Relaxed structures: VTa2NbC4

One point defect at a time was put into VTa2NbC4: C vacancy (next to 1 Nb, 3 Ta and 2 V); Nb vacancy; V-on-Ta antisite (site 1 of 2). The perfect cell has 32 atoms. Its lattice was held, and the atoms relaxed.

VTa2NbC4 (I-4m2), relaxed in r2SCAN:
{"group": "I-4m2", "cell": {"a": 4.412, "c": 8.797}, "sites": [["C", "4e", 0, 0, 0.2485], ["C", "4f", 0, 0.5, 0.5023], ["Nb", "2b", 0, 0, 0.5], ["Ta", "2a", 0, 0, 0], ["Ta", "2c", 0, 0.5, 0.25], ["V", "2d", 0, 0.5, 0.75]]}

VTa2NbC4 (I-4m2), relaxed in PBEsol:
{"group": "I-4m2", "cell": {"a": 4.385, "c": 8.743}, "sites": [["C", "4e", 0, 0, 0.2489], ["C", "4f", 0, 0.5, 0.5033], ["Nb", "2b", 0, 0, 0.5], ["Ta", "2a", 0, 0, 0], ["Ta", "2c", 0, 0.5, 0.25], ["V", "2d", 0, 0.5, 0.75]]}

VTa2NbC4 (I-4m2), relaxed in r2SCAN+SOC:
{"group": "I-4m2", "cell": {"a": 4.41, "c": 8.796}, "sites": [["C", "4e", 0, 0, 0.2484], ["C", "4f", 0, 0.5, 0.5022], ["Nb", "2b", 0, 0, 0.5], ["Ta", "2a", 0, 0, 0], ["Ta", "2c", 0, 0.5, 0.25], ["V", "2d", 0, 0.5, 0.75]]}

A neutral C vacancy (next to 1 Nb, 3 Ta and 2 V) in VTa2NbC4 (I-4m2), 32-atom cell, relaxed in r2SCAN:
31
Lattice="-4.4115 -4.4115 0 -4.4115 4.4115 0 4.4115 0 -8.7967" pbc="T T T"
C 0 -2.214 -8.768
C 0 2.214 -8.768
Nb -2.206 -2.206 -8.745
Nb -2.206 2.206 -8.745
C -2.206 -2.206 -6.584
V 0 -2.091 -6.603
Ta -2.132 0 -6.596
C 0 0 -6.61
Ta 2.132 0 -6.596
V 0 2.091 -6.603
C -2.206 2.206 -6.584
Ta -2.206 -2.206 -4.444
C 0 -2.211 -4.427
C -6.61 0 -4.373
C -2.213 0 -4.373
Ta -2.206 2.206 -4.444
C 0 2.211 -4.427
Nb -4.412 0 -4.339
Nb 0 0 -4.344
Ta -4.412 -2.2 -2.196
C -2.206 -2.206 -2.214
V -6.554 0 -2.205
C -4.412 0 -2.213
V -2.269 0 -2.205
C 0 0 -2.163
Ta -4.412 2.2 -2.196
C -2.206 2.206 -2.214
Ta 0 0 -0.072
C -6.622 0 -0.025
Ta -4.412 0 -0.038
C -2.201 0 -0.025

A neutral C vacancy (next to 1 Nb, 3 Ta and 2 V) in VTa2NbC4 (I-4m2), 32-atom cell, relaxed in PBEsol:
31
Lattice="-4.3852 -4.3852 0 -4.3852 4.3852 0 4.3852 0 -8.7426" pbc="T T T"
Nb -2.193 -2.193 -8.7
C 0 -2.2 -8.707
Nb -2.193 2.193 -8.7
C 0 2.2 -8.707
V 0 -2.076 -6.561
Ta -2.126 0 -6.556
C 0 0 -6.566
Ta 2.126 0 -6.556
V 0 2.076 -6.561
C -2.193 -2.193 -6.547
C -2.193 2.193 -6.547
Ta -2.193 -2.193 -4.41
C 0 -2.198 -4.408
Ta -2.193 2.193 -4.41
C 0 2.198 -4.408
C -6.571 0 -4.339
Nb -4.385 0 -4.318
C -2.199 0 -4.339
Nb 0 0 -4.328
Ta -4.385 -2.187 -2.183
C -2.193 -2.193 -2.196
V -6.529 0 -2.189
C -4.385 0 -2.202
V -2.241 0 -2.189
C 0 0 -2.152
Ta -4.385 2.187 -2.183
C -2.193 2.193 -2.196
Ta 0 0 -0.061
C -6.583 0 -0.032
Ta -4.385 0 -0.033
C -2.188 0 -0.032

A neutral C vacancy (next to 1 Nb, 3 Ta and 2 V) in VTa2NbC4 (I-4m2), 32-atom cell, relaxed in r2SCAN+SOC:
31
Lattice="-4.4099 -4.4099 0 -4.4099 4.4099 0 4.4099 0 -8.7965" pbc="T T T"
C 0 -2.213 -8.769
C 0 2.213 -8.769
Nb -2.205 -2.205 -8.745
Nb -2.205 2.205 -8.745
C -2.205 -2.205 -6.583
V 0 -2.09 -6.604
Ta -2.133 0 -6.595
C 0 0 -6.61
Ta 2.133 0 -6.595
V 0 2.09 -6.604
C -2.205 2.205 -6.583
Ta -2.205 -2.205 -4.443
C 0 -2.21 -4.426
C -6.608 0 -4.373
C -2.212 0 -4.373
Ta -2.205 2.205 -4.443
C 0 2.21 -4.426
Nb -4.41 0 -4.34
Nb 0 0 -4.342
Ta -4.41 -2.198 -2.195
C -2.205 -2.205 -2.215
V -6.547 0 -2.206
C -4.41 0 -2.212
V -2.273 0 -2.206
C 0 0 -2.163
Ta -4.41 2.198 -2.195
C -2.205 2.205 -2.215
Ta 0 0 -0.073
C -6.62 0 -0.025
Ta -4.41 0 -0.038
C -2.2 0 -0.025

A neutral Nb vacancy in VTa2NbC4 (I-4m2), 32-atom cell, relaxed in r2SCAN:
{"group": "I-42m", "cell": {"a": 6.239, "c": 17.593}, "sites": [["C", "4e", 0, 0, 0.1236], ["C", "4e", 0, 0, 0.3744], ["C", "8h", 0, 0.5, 0.1243], ["C", "8i", 0.2494, 0.2494, 0.5021], ["C", "8i", 0.2496, 0.2496, 0.7489], ["Nb", "2a", 0, 0, 0], ["Nb", "4d", 0, 0.5, 0.25], ["Ta", "4c", 0, 0.5, 0], ["Ta", "4e", 0, 0, 0.2439], ["Ta", "8i", 0.245, 0.245, 0.3796], ["V", "8i", 0.232, 0.232, 0.6195]]}

A neutral Nb vacancy in VTa2NbC4 (I-4m2), 32-atom cell, relaxed in PBEsol:
{"group": "I-42m", "cell": {"a": 6.202, "c": 17.485}, "sites": [["C", "4e", 0, 0, 0.1235], ["C", "4e", 0, 0, 0.3749], ["C", "8h", 0, 0.5, 0.1245], ["C", "8i", 0.2483, 0.2483, 0.5023], ["C", "8i", 0.2497, 0.2497, 0.7485], ["Nb", "2a", 0, 0, 0], ["Nb", "4d", 0, 0.5, 0.25], ["Ta", "4c", 0, 0.5, 0], ["Ta", "4e", 0, 0, 0.2449], ["Ta", "8i", 0.2458, 0.2458, 0.3789], ["V", "8i", 0.2341, 0.2341, 0.6206]]}

A neutral Nb vacancy in VTa2NbC4 (I-4m2), 32-atom cell, relaxed in r2SCAN+SOC:
{"group": "I-42m", "cell": {"a": 6.236, "c": 17.593}, "sites": [["C", "4e", 0, 0, 0.1236], ["C", "4e", 0, 0, 0.3743], ["C", "8h", 0, 0.5, 0.1243], ["C", "8i", 0.2495, 0.2495, 0.5021], ["C", "8i", 0.2497, 0.2497, 0.749], ["Nb", "2a", 0, 0, 0], ["Nb", "4d", 0, 0.5, 0.25], ["Ta", "4c", 0, 0.5, 0], ["Ta", "4e", 0, 0, 0.2438], ["Ta", "8i", 0.2448, 0.2448, 0.3795], ["V", "8i", 0.2319, 0.2319, 0.6195]]}

A neutral V-on-Ta antisite (site 1 of 2) in VTa2NbC4 (I-4m2), 32-atom cell, relaxed in r2SCAN:
{"group": "I-42m", "cell": {"a": 6.239, "c": 17.593}, "sites": [["C", "4e", 0, 0, 0.1219], ["C", "4e", 0, 0, 0.3759], ["C", "8h", 0, 0.5, 0.1256], ["C", "8i", 0.2469, 0.2469, 0.9982], ["C", "8i", 0.2498, 0.2498, 0.7513], ["Nb", "4c", 0, 0.5, 0], ["Nb", "4e", 0, 0, 0.2522], ["Ta", "2b", 0, 0, 0.5], ["Ta", "4d", 0, 0.5, 0.25], ["Ta", "8i", 0.2496, 0.2496, 0.1235], ["V", "2a", 0, 0, 0], ["V", "8i", 0.233, 0.233, 0.8777]]}

A neutral V-on-Ta antisite (site 1 of 2) in VTa2NbC4 (I-4m2), 32-atom cell, relaxed in PBEsol:
{"group": "I-42m", "cell": {"a": 6.202, "c": 17.485}, "sites": [["C", "4e", 0, 0, 0.1244], ["C", "4e", 0, 0, 0.3783], ["C", "8h", 0, 0.5, 0.1254], ["C", "8i", 0.2463, 0.2463, 0.4979], ["C", "8i", 0.2498, 0.2498, 0.2518], ["Nb", "4c", 0, 0.5, 0], ["Nb", "4e", 0, 0, 0.2487], ["Ta", "2a", 0, 0, 0], ["Ta", "4d", 0, 0.5, 0.25], ["Ta", "8i", 0.2489, 0.2489, 0.6238], ["V", "2b", 0, 0, 0.5], ["V", "8i", 0.236, 0.236, 0.377]]}

A neutral V-on-Ta antisite (site 1 of 2) in VTa2NbC4 (I-4m2), 32-atom cell, relaxed in r2SCAN+SOC:
{"group": "I-42m", "cell": {"a": 6.236, "c": 17.593}, "sites": [["C", "4e", 0, 0, 0.1219], ["C", "4e", 0, 0, 0.3759], ["C", "8h", 0, 0.5, 0.1256], ["C", "8i", 0.247, 0.247, 0.9982], ["C", "8i", 0.2498, 0.2498, 0.7513], ["Nb", "4c", 0, 0.5, 0], ["Nb", "4e", 0, 0, 0.2522], ["Ta", "2b", 0, 0, 0.5], ["Ta", "4d", 0, 0.5, 0.25], ["Ta", "8i", 0.2498, 0.2498, 0.1235], ["V", "2a", 0, 0, 0], ["V", "8i", 0.2329, 0.2329, 0.8778]]}
